Relaxed structures: HfTe2

The crystal structure of HfTe2 was changed from octahedral (1T) to trigonal prismatic (2H) or pyrite. The composition was held, and the atoms and the lattice relaxed within each structure's symmetry.

HfTe2 (P-3m1), relaxed in optB88-vdW (SIESTA):
{"group": "P-3m1", "cell": {"a": 3.999, "c": 6.784}, "sites": [["Hf", "1a", 0, 0, 0], ["Te", "2d", "1/3", "2/3", 0.2596]]}

HfTe2 (P63/mmc), relaxed in r2SCAN+D3(BJ) (VASP):
{"group": "P6_3/mmc", "cell": {"a": 3.894, "c": 14.131}, "sites": [["Hf", "2c", "1/3", "2/3", 0.25], ["Te", "4f", "1/3", "2/3", 0.6208]]}

HfTe2 (P63/mmc), relaxed in rev-vdW-DF2 (VASP):
{"group": "P6_3/mmc", "cell": {"a": 3.881, "c": 13.951}, "sites": [["Hf", "2c", "1/3", "2/3", 0.25], ["Te", "4f", "1/3", "2/3", 0.6178]]}

HfTe2 (P63/mmc), relaxed in LDA (GPAW):
{"group": "P6_3/mmc", "cell": {"a": 3.801, "c": 13.512}, "sites": [["Hf", "2c", "1/3", "2/3", 0.25], ["Te", "4f", "1/3", "2/3", 0.6152]]}

HfTe2 (P63/mmc), relaxed in r2SCAN+rVV10 (VASP):
{"group": "P6_3/mmc", "cell": {"a": 3.9, "c": 14.203}, "sites": [["Hf", "2c", "1/3", "2/3", 0.25], ["Te", "4f", "1/3", "2/3", 0.6212]]}

HfTe2 (Pa-3), unstable to distortion according to a learned potential, relaxed in r2SCAN+D3(BJ) (VASP):
{"group": "Pa-3", "cell": {"a": 7.058}, "sites": [["Hf", "4a", 0, 0, 0], ["Te", "8c", 0.1456, 0.6456, 0.8544]]}

HfTe2 (Pa-3), unstable to distortion according to a learned potential, relaxed in rev-vdW-DF2 (VASP):
{"group": "Pa-3", "cell": {"a": 7.07}, "sites": [["Hf", "4a", 0, 0, 0], ["Te", "8c", 0.144, 0.644, 0.856]]}

HfTe2 (Pa-3), unstable to distortion according to a learned potential, relaxed in LDA (GPAW):
{"group": "Pa-3", "cell": {"a": 6.944}, "sites": [["Hf", "4a", 0, 0, 0], ["Te", "8c", 0.1425, 0.6425, 0.8575]]}

HfTe2 (Pa-3), unstable to distortion according to a learned potential, relaxed in r2SCAN+rVV10 (VASP):
{"group": "Pa-3", "cell": {"a": 7.071}, "sites": [["Hf", "4a", 0, 0, 0], ["Te", "8c", 0.1457, 0.6457, 0.8543]]}

HfTe2 (Pa-3), unstable to distortion according to a learned potential, relaxed in optB88-vdW (SIESTA):
{"group": "Pa-3", "cell": {"a": 7.12}, "sites": [["Hf", "4a", 0, 0, 0], ["Te", "8c", 0.1434, 0.6434, 0.8566]]}
